Crystal record: SnPb3C2Ge2 (P3m1)

SnPb3C2Ge2 was built from SnSi3C2Ge2 (P3m1; itself made from SiC by substitution) by replacing Si by Pb.

How was it computed?
The geometry is from PBE (GPAW, 550 eV cutoff) under symmetry constraints. Values from the machine-learned potential PET-OMAD-S follow a separate relaxation.

Computing times, on virtual CPUs of a shared server
Method | k-points | One run
PBE (GPAW) | 12×12×3 | 1.7 min on 4 CPUs
SCAN (VASP) | 12×12×3 | not given
PET-OMAD-S | n/a | under 1 s on 1 CPU
One run is the wall time to compute the 8-atom cell from scratch, at fixed geometry with those k-points, plus any analysis of its bands, orbitals and charges, which differs between methods.

An atom moved by 1.0 Å as the cell relaxed, so its bonds may not be those that it was built with. The cell's proportions changed by 39% as it relaxed. A machine-learned potential finds that this structure, once disturbed, distorts and gains at least 109 meV per atom. The density of states is a broadened average over interpolated bands, and can be 20% or more from the value at the Fermi level itself. The formation energy's elemental references include diamond-cubic C.

Where are the atoms?
Trigonal, P3m1 (No. 156), with a = 3.622 Å, c = 16.650 Å
C 1c (2/3, 1/3, 0.2814), 1a (0, 0, 0.4741)
Pb 1c (2/3, 1/3, 0.1407), 1a (0, 0, 0.3319), 1a (0, 0, 0.8147)
Ge 1b (1/3, 2/3, 0.6835), 1a (0, 0, 0.0049)
Sn 1b (1/3, 2/3, 0.5168)

What does the calculation predict?
Method | Formation energy (eV/atom) | Volume per atom (Å³) | Density of states at E_F (states/eV per atom)
PBE | 0.825 | 23.65 | 0.35
PET-OMAD-S | 0.862 | 22.67 | n/a

It has no band gap in PBE.

What is known of its stability?
At 0 K, PET-OMAD-S finds a vibration that is very soft or unstable. In PBE it is unstable against its elements.